Relaxed structures: Ti5ZnGa2

In Ti5ZnGa2, one Zn atom in 4 was replaced by Al, Au or Hg. All runs used one cell of 32 atoms, in which the atoms and the lattice relaxed.

Ti5ZnGa2 (C2/m), relaxed in r2SCAN:
{"group": "C2/m", "cell": {"a": 5.659, "b": 5.659, "c": 8.382, "beta": 109.72}, "sites": [["Ga", "4i", 0.2499, 0.5, 0.4998], ["Ti", "2a", 0, 0, 0], ["Ti", "8j", 0.1217, 0.25, 0.7436], ["Zn", "2b", 0, 0.5, 0]]}

Ti5ZnGa2 (C2/m), relaxed in PBEsol:
{"group": "C2/m", "cell": {"a": 5.618, "b": 5.617, "c": 8.282, "beta": 109.82}, "sites": [["Ga", "4i", 0.2499, 0, 0.4997], ["Ti", "2a", 0, 0, 0], ["Ti", "8j", 0.1224, 0.25, 0.745], ["Zn", "2b", 0, 0.5, 0]]}

Ti5ZnGa2 (started in C2/m), relaxed in r2SCAN+D3(BJ):
{"group": "I4/mmm", "cell": {"a": 3.973, "c": 15.659}, "sites": [["Ga", "4e", 0, 0, 0.25], ["Ti", "2a", 0, 0, 0], ["Ti", "8g", 0, 0.5, 0.128], ["Zn", "2b", 0, 0, 0.5]]}

Ti5ZnGa2 (started in C2/m), relaxed in HSE06:
{"group": "I4/mmm", "cell": {"a": 3.994, "c": 15.921}, "sites": [["Ga", "4e", 0, 0, 0.2504], ["Ti", "2a", 0, 0, 0], ["Ti", "8g", 0, 0.5, 0.1283], ["Zn", "2b", 0, 0, 0.5]]}

Al substituting for Zn in Ti5ZnGa2 (C2/m), 1 in 4, relaxed in r2SCAN:
{"group": "C2/m", "cell": {"a": 11.323, "b": 11.323, "c": 8.407, "beta": 109.68}, "sites": [["Al", "2a", 0, 0, 0], ["Ga", "4i", 0.125, 0, 0.5002], ["Ga", "4i", 0.1251, 0.5, 0.5006], ["Ga", "8j", 0.125, 0.25, 0.5001], ["Ti", "4g", 0, 0.2492, 0], ["Ti", "4i", 0.2492, 0, 0.0001], ["Ti", "8j", 0.0601, 0.3754, 0.7428], ["Ti", "8j", 0.0611, 0.1251, 0.7439], ["Ti", "8j", 0.1888, 0.3755, 0.257], ["Ti", "8j", 0.1892, 0.1253, 0.2563], ["Zn", "2b", 0, 0.5, 0], ["Zn", "4e", 0.25, 0.25, 0]]}

Al substituting for Zn in Ti5ZnGa2 (C2/m), 1 in 4, relaxed in PBEsol:
{"group": "C2/m", "cell": {"a": 11.242, "b": 11.242, "c": 8.306, "beta": 109.77}, "sites": [["Al", "2a", 0, 0, 0], ["Ga", "4i", 0.1251, 0.5, 0.5008], ["Ga", "4i", 0.1252, 0, 0.5009], ["Ga", "8j", 0.1249, 0.2501, 0.4996], ["Ti", "4g", 0, 0.2495, 0], ["Ti", "4i", 0.2495, 0, 0.0002], ["Ti", "8j", 0.0606, 0.3755, 0.7444], ["Ti", "8j", 0.0614, 0.1252, 0.7449], ["Ti", "8j", 0.1884, 0.3755, 0.2554], ["Ti", "8j", 0.189, 0.1252, 0.2553], ["Zn", "2b", 0, 0.5, 0], ["Zn", "4e", 0.25, 0.25, 0]]}

Al substituting for Zn in Ti5ZnGa2 (C2/m), 1 in 4, relaxed in r2SCAN+D3(BJ):
{"group": "C2/m", "cell": {"a": 11.244, "b": 11.244, "c": 8.342, "beta": 109.69}, "sites": [["Al", "2a", 0, 0, 0], ["Ga", "4i", 0.125, 0, 0.5002], ["Ga", "4i", 0.1252, 0.5, 0.5006], ["Ga", "8j", 0.125, 0.25, 0.5], ["Ti", "4g", 0, 0.2493, 0], ["Ti", "4i", 0.2493, 0, 0.0001], ["Ti", "8j", 0.0602, 0.3754, 0.7432], ["Ti", "8j", 0.0612, 0.1252, 0.7441], ["Ti", "8j", 0.1887, 0.3755, 0.2567], ["Ti", "8j", 0.1892, 0.1253, 0.2561], ["Zn", "2b", 0, 0.5, 0], ["Zn", "4e", 0.25, 0.25, 0]]}

Al substituting for Zn in Ti5ZnGa2 (C2/m), 1 in 4, relaxed in HSE06:
{"group": "C2/m", "cell": {"a": 11.289, "b": 11.289, "c": 8.475, "beta": 109.45}, "sites": [["Al", "2a", 0, 0, 0], ["Ga", "4i", 0.1247, 0, 0.499], ["Ga", "4i", 0.125, 0.5, 0.4999], ["Ga", "8j", 0.1252, 0.25, 0.5009], ["Ti", "4g", 0, 0.2488, 0], ["Ti", "4i", 0.2488, 0, 0.0001], ["Ti", "8j", 0.0599, 0.3753, 0.7423], ["Ti", "8j", 0.0611, 0.125, 0.7443], ["Ti", "8j", 0.1889, 0.1252, 0.2559], ["Ti", "8j", 0.189, 0.3756, 0.2575], ["Zn", "2b", 0, 0.5, 0], ["Zn", "4e", 0.25, 0.25, 0]]}

Au substituting for Zn in Ti5ZnGa2 (C2/m), 1 in 4, relaxed in r2SCAN:
{"group": "C2/m", "cell": {"a": 11.325, "b": 11.324, "c": 8.413, "beta": 109.67}, "sites": [["Au", "2a", 0, 0, 0], ["Ga", "4i", 0.1237, 0.5, 0.4976], ["Ga", "4i", 0.1259, 0, 0.5012], ["Ga", "8j", 0.125, 0.2507, 0.5004], ["Ti", "4g", 0, 0.2549, 0], ["Ti", "4i", 0.2452, 0.5, 0.0004], ["Ti", "8j", 0.0594, 0.125, 0.7399], ["Ti", "8j", 0.0626, 0.3743, 0.7456], ["Ti", "8j", 0.1895, 0.3738, 0.2548], ["Ti", "8j", 0.19, 0.1245, 0.2601], ["Zn", "2b", 0, 0.5, 0], ["Zn", "4e", 0.25, 0.25, 0]]}

Au substituting for Zn in Ti5ZnGa2 (C2/m), 1 in 4, relaxed in PBEsol:
{"group": "C2/m", "cell": {"a": 11.243, "b": 11.243, "c": 8.318, "beta": 109.76}, "sites": [["Au", "2b", 0, 0.5, 0], ["Ga", "4i", 0.1237, 0, 0.4979], ["Ga", "4i", 0.126, 0.5, 0.5013], ["Ga", "8j", 0.1248, 0.2493, 0.4997], ["Ti", "4g", 0, 0.2443, 0], ["Ti", "4i", 0.2444, 0, 0.0003], ["Ti", "8j", 0.0599, 0.3749, 0.7411], ["Ti", "8j", 0.063, 0.1258, 0.7469], ["Ti", "8j", 0.1893, 0.1263, 0.2538], ["Ti", "8j", 0.1898, 0.3754, 0.2588], ["Zn", "2a", 0, 0, 0], ["Zn", "4e", 0.25, 0.25, 0]]}

Au substituting for Zn in Ti5ZnGa2 (C2/m), 1 in 4, relaxed in r2SCAN+D3(BJ):
{"group": "C2/m", "cell": {"a": 11.244, "b": 11.244, "c": 8.351, "beta": 109.67}, "sites": [["Au", "2a", 0, 0, 0], ["Ga", "4i", 0.1236, 0.5, 0.4976], ["Ga", "4i", 0.126, 0, 0.5013], ["Ga", "8j", 0.125, 0.2507, 0.5002], ["Ti", "4g", 0, 0.2552, 0], ["Ti", "4i", 0.245, 0.5, 0.0005], ["Ti", "8j", 0.0595, 0.1251, 0.74], ["Ti", "8j", 0.0627, 0.3742, 0.7459], ["Ti", "8j", 0.1894, 0.3738, 0.2546], ["Ti", "8j", 0.19, 0.1245, 0.2599], ["Zn", "2b", 0, 0.5, 0], ["Zn", "4e", 0.25, 0.25, 0]]}

Au substituting for Zn in Ti5ZnGa2 (C2/m), 1 in 4, relaxed in HSE06:
{"group": "C2/m", "cell": {"a": 11.302, "b": 11.298, "c": 8.466, "beta": 109.51}, "sites": [["Au", "2a", 0, 0, 0], ["Ga", "4i", 0.1233, 0.5, 0.4968], ["Ga", "4i", 0.1262, 0, 0.5015], ["Ga", "8j", 0.1253, 0.2508, 0.5015], ["Ti", "4g", 0, 0.2549, 0], ["Ti", "4i", 0.2455, 0.5, 0.0011], ["Ti", "8j", 0.0587, 0.1247, 0.7394], ["Ti", "8j", 0.063, 0.3742, 0.7465], ["Ti", "8j", 0.1892, 0.3735, 0.2541], ["Ti", "8j", 0.1896, 0.124, 0.2604], ["Zn", "2b", 0, 0.5, 0], ["Zn", "4e", 0.25, 0.25, 0]]}

Hg substituting for Zn in Ti5ZnGa2 (C2/m), 1 in 4, relaxed in r2SCAN:
{"group": "C2/m", "cell": {"a": 11.352, "b": 11.35, "c": 8.425, "beta": 109.68}, "sites": [["Ga", "4i", 0.1236, 0.5, 0.4978], ["Ga", "4i", 0.1259, 0, 0.5007], ["Ga", "8j", 0.1248, 0.2508, 0.4997], ["Hg", "2a", 0, 0, 0], ["Ti", "4g", 0, 0.2566, 0], ["Ti", "4i", 0.2435, 0.5, 0.0006], ["Ti", "8j", 0.06, 0.126, 0.7381], ["Ti", "8j", 0.0622, 0.3747, 0.7451], ["Ti", "8j", 0.1894, 0.3741, 0.2559], ["Ti", "8j", 0.1916, 0.1254, 0.2615], ["Zn", "2b", 0, 0.5, 0], ["Zn", "4e", 0.25, 0.25, 0]]}

Hg substituting for Zn in Ti5ZnGa2 (C2/m), 1 in 4, relaxed in PBEsol:
{"group": "C2/m", "cell": {"a": 11.267, "b": 11.266, "c": 8.332, "beta": 109.76}, "sites": [["Ga", "4i", 0.1237, 0.5, 0.4983], ["Ga", "4i", 0.1259, 0, 0.5007], ["Ga", "8j", 0.1246, 0.2508, 0.4989], ["Hg", "2a", 0, 0, 0], ["Ti", "4g", 0, 0.257, 0], ["Ti", "4i", 0.2431, 0.5, 0.0004], ["Ti", "8j", 0.0607, 0.1262, 0.7395], ["Ti", "8j", 0.0626, 0.3746, 0.7463], ["Ti", "8j", 0.1892, 0.3741, 0.2547], ["Ti", "8j", 0.1914, 0.1257, 0.26], ["Zn", "2b", 0, 0.5, 0], ["Zn", "4e", 0.25, 0.25, 0]]}

Hg substituting for Zn in Ti5ZnGa2 (C2/m), 1 in 4, relaxed in r2SCAN+D3(BJ):
{"group": "C2/m", "cell": {"a": 11.273, "b": 11.271, "c": 8.365, "beta": 109.68}, "sites": [["Ga", "4i", 0.1235, 0.5, 0.4978], ["Ga", "4i", 0.126, 0, 0.5008], ["Ga", "8j", 0.1248, 0.2508, 0.4995], ["Hg", "2a", 0, 0, 0], ["Ti", "4g", 0, 0.2567, 0], ["Ti", "4i", 0.2434, 0.5, 0.0005], ["Ti", "8j", 0.0601, 0.126, 0.7383], ["Ti", "8j", 0.0623, 0.3747, 0.7453], ["Ti", "8j", 0.1894, 0.3741, 0.2556], ["Ti", "8j", 0.1915, 0.1254, 0.2613], ["Zn", "2b", 0, 0.5, 0], ["Zn", "4e", 0.25, 0.25, 0]]}

Hg substituting for Zn in Ti5ZnGa2 (C2/m), 1 in 4, relaxed in HSE06:
{"group": "C2/m", "cell": {"a": 11.325, "b": 11.319, "c": 8.486, "beta": 109.49}, "sites": [["Ga", "4i", 0.1233, 0.5, 0.497], ["Ga", "4i", 0.126, 0, 0.5009], ["Ga", "8j", 0.1251, 0.2508, 0.5008], ["Hg", "2a", 0, 0, 0], ["Ti", "4g", 0, 0.2562, 0], ["Ti", "4i", 0.244, 0.5, 0.0008], ["Ti", "8j", 0.0595, 0.1256, 0.7381], ["Ti", "8j", 0.0626, 0.3746, 0.7459], ["Ti", "8j", 0.1891, 0.3739, 0.2551], ["Ti", "8j", 0.1912, 0.1249, 0.2616], ["Zn", "2b", 0, 0.5, 0], ["Zn", "4e", 0.25, 0.25, 0]]}
